Relaxed structures: NiGe

In NiGe, every Ni atom was replaced by Pd, Ir or Pt. Each began in the structure of NiGe, and the atoms and the lattice relaxed within its symmetry.

NiGe (P4/nmm), relaxed in BLYP (VASP):
{"group": "P4/nmm", "origin": 2, "cell": {"a": 3.444, "c": 4.893}, "sites": [["Ge", "2c", 0.25, 0.25, 0.3257], ["Ni", "2c", 0.25, 0.25, 0.8355]]}

NiGe (P4/nmm), relaxed in mBEEF (VASP):
{"group": "P4/nmm", "origin": 2, "cell": {"a": 3.25, "c": 4.808}, "sites": [["Ge", "2c", 0.25, 0.25, 0.3308], ["Ni", "2c", 0.25, 0.25, 0.8424]]}

PdGe (P4/nmm), relaxed in r2SCAN (our DFT code):
{"group": "P4/nmm", "origin": 2, "cell": {"a": 3.51, "c": 5.108}, "sites": [["Ge", "2c", 0.25, 0.25, 0.3337], ["Pd", "2c", 0.25, 0.25, 0.8375]]}

PdGe (P4/nmm), relaxed in PBEsol (our DFT code):
{"group": "P4/nmm", "origin": 2, "cell": {"a": 3.463, "c": 5.128}, "sites": [["Ge", "2c", 0.25, 0.25, 0.3348], ["Pd", "2c", 0.25, 0.25, 0.8401]]}

PdGe (P4/nmm), relaxed in BLYP (VASP):
{"group": "P4/nmm", "origin": 2, "cell": {"a": 3.647, "c": 5.28}, "sites": [["Ge", "2c", 0.25, 0.25, 0.3258], ["Pd", "2c", 0.25, 0.25, 0.8331]]}

PdGe (P4/nmm), relaxed in r2SCAN+rVV10 (our DFT code):
{"group": "P4/nmm", "origin": 2, "cell": {"a": 3.49, "c": 5.095}, "sites": [["Ge", "2c", 0.25, 0.25, 0.3344], ["Pd", "2c", 0.25, 0.25, 0.838]]}

PdGe (P4/nmm), relaxed in HSE06 (our DFT code):
{"group": "P4/nmm", "origin": 2, "cell": {"a": 3.487, "c": 5.125}, "sites": [["Ge", "2c", 0.25, 0.25, 0.3363], ["Pd", "2c", 0.25, 0.25, 0.8408]]}

IrGe (P4/nmm), unstable to distortion according to a learned potential, relaxed in PBEsol (our DFT code):
{"group": "P4/nmm", "origin": 2, "cell": {"a": 3.374, "c": 5.246}, "sites": [["Ge", "2c", 0.25, 0.25, 0.3367], ["Ir", "2c", 0.25, 0.25, 0.8183]]}

IrGe (P4/nmm), unstable to distortion according to a learned potential, relaxed in BLYP (VASP):
{"group": "P4/nmm", "origin": 2, "cell": {"a": 3.511, "c": 5.407}, "sites": [["Ge", "2c", 0.25, 0.25, 0.3288], ["Ir", "2c", 0.25, 0.25, 0.8081]]}

IrGe (P4/nmm), unstable to distortion according to a learned potential, relaxed in r2SCAN+rVV10 (our DFT code):
{"group": "P4/nmm", "origin": 2, "cell": {"a": 3.383, "c": 5.238}, "sites": [["Ge", "2c", 0.25, 0.25, 0.3355], ["Ir", "2c", 0.25, 0.25, 0.8155]]}

IrGe (P4/nmm), unstable to distortion according to a learned potential, relaxed in HSE06 (our DFT code):
{"group": "P4/nmm", "origin": 2, "cell": {"a": 3.365, "c": 5.277}, "sites": [["Ge", "2c", 0.25, 0.25, 0.3387], ["Ir", "2c", 0.25, 0.25, 0.8147]]}

PtGe (P4/nmm), relaxed in r2SCAN (our DFT code):
{"group": "P4/nmm", "origin": 2, "cell": {"a": 3.567, "c": 5.046}, "sites": [["Ge", "2c", 0.25, 0.25, 0.326], ["Pt", "2c", 0.25, 0.25, 0.8253]]}

PtGe (P4/nmm), relaxed in BLYP (VASP):
{"group": "P4/nmm", "origin": 2, "cell": {"a": 3.716, "c": 5.212}, "sites": [["Ge", "2c", 0.25, 0.25, 0.3157], ["Pt", "2c", 0.25, 0.25, 0.8145]]}

PtGe (P4/nmm), relaxed in mBEEF (VASP):
{"group": "P4/nmm", "origin": 2, "cell": {"a": 3.523, "c": 4.989}, "sites": [["Ge", "2c", 0.25, 0.25, 0.3299], ["Pt", "2c", 0.25, 0.25, 0.8302]]}

PtGe (P4/nmm), relaxed in r2SCAN+rVV10 (our DFT code):
{"group": "P4/nmm", "origin": 2, "cell": {"a": 3.548, "c": 5.037}, "sites": [["Ge", "2c", 0.25, 0.25, 0.327], ["Pt", "2c", 0.25, 0.25, 0.8264]]}

PtGe (P4/nmm), relaxed in HSE06 (our DFT code):
{"group": "P4/nmm", "origin": 2, "cell": {"a": 3.544, "c": 5.04}, "sites": [["Ge", "2c", 0.25, 0.25, 0.3304], ["Pt", "2c", 0.25, 0.25, 0.8307]]}

IrGe (P4/nmm), held on the lattice of NiGe, relaxed in r2SCAN (our DFT code):
{"group": "P4/nmm", "origin": 2, "cell": {"a": 3.302, "c": 4.761}, "sites": [["Ge", "2c", 0.25, 0.25, 0.3381], ["Ir", "2c", 0.25, 0.25, 0.8292]]}

IrGe (P4/nmm), held on the lattice of NiGe, relaxed in PBEsol (our DFT code):
{"group": "P4/nmm", "origin": 2, "cell": {"a": 3.259, "c": 4.812}, "sites": [["Ge", "2c", 0.25, 0.25, 0.341], ["Ir", "2c", 0.25, 0.25, 0.8306]]}

IrGe (P4/nmm), held on the lattice of NiGe, relaxed in BLYP (VASP):
{"group": "P4/nmm", "origin": 2, "cell": {"a": 3.444, "c": 4.894}, "sites": [["Ge", "2c", 0.25, 0.25, 0.3306], ["Ir", "2c", 0.25, 0.25, 0.8236]]}

IrGe (P4/nmm), held on the lattice of NiGe, relaxed in r2SCAN+rVV10 (our DFT code):
{"group": "P4/nmm", "origin": 2, "cell": {"a": 3.285, "c": 4.755}, "sites": [["Ge", "2c", 0.25, 0.25, 0.339], ["Ir", "2c", 0.25, 0.25, 0.8299]]}

IrGe (P4/nmm), held on the lattice of NiGe, relaxed in HSE06 (our DFT code):
{"group": "P4/nmm", "origin": 2, "cell": {"a": 3.279, "c": 4.783}, "sites": [["Ge", "2c", 0.25, 0.25, 0.3395], ["Ir", "2c", 0.25, 0.25, 0.8287]]}
